Relaxed structures: Na2CoGaO4

A uniaxial stress strained Na2CoGaO4 along [010]. Positive strain is tensile. Indices refer to the conventional cell of the ordered crystal (C2/m). On the hexagonal axes of the simpler crystal in which Co and Ga aren't told apart, [010] is of the type <11-20>. The atoms and the rest of the lattice relaxed, so that the only stress is the imposed one.

Na2CoGaO4 (C2/m), +0.8% uniaxial strain along [010], relaxed in PBEsol:
{"group": "C2/m", "cell": {"a": 10.586, "b": 2.963, "c": 5.071, "beta": 98.89}, "sites": [["Co", "2c", 0, 0, 0.5], ["Ga", "2b", 0, 0.5, 0], ["Na", "4i", 0.25, 0.5, 0.7453], ["O", "4i", 0.094, 0.5, 0.3732], ["O", "4i", 0.0992, 0, 0.858]]}

Na2CoGaO4 (C2/m), +1.6% uniaxial strain along [010], relaxed in PBEsol:
{"group": "C2/m", "cell": {"a": 10.565, "b": 2.986, "c": 5.061, "beta": 98.79}, "sites": [["Co", "2c", 0, 0, 0.5], ["Ga", "2b", 0, 0.5, 0], ["Na", "4i", 0.25, 0, 0.2547], ["O", "4i", 0.0938, 0.5, 0.373], ["O", "4i", 0.0992, 0, 0.8579]]}

Na2CoGaO4 (C2/m), +2.4% uniaxial strain along [010], relaxed in PBEsol:
{"group": "C2/m", "cell": {"a": 10.545, "b": 3.01, "c": 5.052, "beta": 98.69}, "sites": [["Co", "2c", 0, 0, 0.5], ["Ga", "2b", 0, 0.5, 0], ["Na", "4i", 0.2499, 0, 0.2547], ["O", "4i", 0.0935, 0.5, 0.3728], ["O", "4i", 0.0993, 0, 0.8578]]}

Na2CoGaO4 (C2/m), +2.4% uniaxial strain along [010], other dimensions held, relaxed in PBEsol:
{"group": "C2/m", "cell": {"a": 10.606, "b": 3.01, "c": 5.08, "beta": 99.01}, "sites": [["Co", "2c", 0, 0, 0.5], ["Ga", "2b", 0, 0.5, 0], ["Na", "4i", 0.2497, 0.5, 0.7454], ["O", "4i", 0.0931, 0.5, 0.3733], ["O", "4i", 0.0987, 0, 0.8582]]}
